Computed properties of Sc2TaC2 (C2/c)

The starting structure is a calculated one from the Alexandria database (agm005970832).

Our DFT code relaxed the cell in r2SCAN, with our DFT code's soft PAW datasets, plane waves to 500 eV, Gaussian smearing of 0.1 eV. A copy was also relaxed with the hybrid HSE06 (our DFT code), PBEsol (our DFT code) and the hybrid HISS+SOC (our DFT code).

Computing times, on virtual CPUs of a shared AMD EPYC server
Method | k-points | One run
r2SCAN (our DFT code) | 8×8×7 | 92 s on 1 CPU
r2SCAN (GPAW) | 8×8×7 | not given
PBEsol (our DFT code) | 8×8×7 | 68 s on 1 CPU
r2SCAN-L (VASP) | 8×8×7 | not given
r2SCAN+SOC (our DFT code) | 8×8×7 | 2 min on 2 CPUs
HSE06 (our DFT code) | 8×8×7 | 61 s on 8 CPUs
HISS+SOC (our DFT code) | 8×8×7 | 8.7 min on 16 CPUs
One run is the wall time to compute the 10-atom cell from scratch, at fixed geometry with those k-points, plus any analysis of its bands, orbitals and charges, which differs between methods.

The formation energy's elemental references include diamond-cubic C. HSE06 tends to make a metal's bands too wide and its moments too large, so a GGA is often nearer to measurement. HISS+SOC tends to make a metal's bands too wide and its moments too large, so a GGA is often nearer to measurement. HISS is a doubly range-separated hybrid on PBE, with exact exchange only at middle range. The density of states is a broadened average over interpolated bands, and can be 20% or more from the value at the Fermi level itself.

The crystal is monoclinic, C2/c (No. 15), with a = 5.585 Å, b = 9.775 Å, c = 5.601 Å, β = 107.8°. Its sites are C 8f (0.267, 0.079, 0.502); Sc 4e (0, 0.081, 3/4), 4e (0, 0.242, 1/4); Ta 4e (0, 0.559, 1/4).

Formation energy (eV/atom): r2SCAN gives −0.783, HSE06 gives −0.754, PBEsol gives −0.660
Volume per atom (Å³): r2SCAN gives 14.56, HSE06 gives 14.46, PBEsol gives 14.19, HISS+SOC gives 14.38
Bulk modulus (GPa): HSE06 gives 154, PBEsol gives 150
Density of states at E_F (states/eV per atom): r2SCAN gives 0.36, HSE06 gives 0.27, PBEsol gives 0.42, HISS+SOC gives 0.25
Shear modulus (GPa): HSE06 gives 120, PBEsol gives 113
Debye temperature from elasticity (K): HSE06 gives 567, PBEsol gives 548
Highest phonon at Γ (cm⁻¹): HSE06 gives 718, PBEsol gives 698

It has no band gap in r2SCAN, and the states at the Fermi level are mainly Sc d and Ta d. It has none in HSE06 or HISS+SOC either.

At 0 K, PBEsol finds no imaginary vibration at the zone centre.